Relaxed structures: GeSi2

In GeSi2, every Ge atom was replaced by C or Sn. Each began in the structure of GeSi2, and the atoms and the lattice relaxed within its symmetry.

GeSi2 (Imma), relaxed in PBEsol:
{"group": "Imma", "cell": {"a": 3.892, "b": 3.895, "c": 16.516}, "sites": [["Ge", "4e", 0, 0.25, 0.7059], ["Si", "4e", 0, 0.25, 0.0407], ["Si", "4e", 0, 0.25, 0.3782]]}

CSi2 (Imma), unstable to distortion according to a learned potential, relaxed in PBEsol:
{"group": "Imma", "cell": {"a": 3.121, "b": 3.6, "c": 14.916}, "sites": [["C", "4e", 0, 0.25, 0.0264], ["Si", "4e", 0, 0.25, 0.4046], ["Si", "4e", 0, 0.25, 0.6913]]}

SnSi2 (Imma), relaxed in PBEsol:
{"group": "Imma", "cell": {"a": 4.046, "b": 4.108, "c": 17.514}, "sites": [["Si", "4e", 0, 0.25, 0.1097], ["Si", "4e", 0, 0.25, 0.4637], ["Sn", "4e", 0, 0.25, 0.803]]}

SnSi2 (Imma), held on the lattice of GeSi2, relaxed in PBEsol:
{"group": "Imma", "cell": {"a": 3.894, "b": 3.897, "c": 16.499}, "sites": [["Si", "4e", 0, 0.25, 0.1078], ["Si", "4e", 0, 0.25, 0.4638], ["Sn", "4e", 0, 0.25, 0.8034]]}
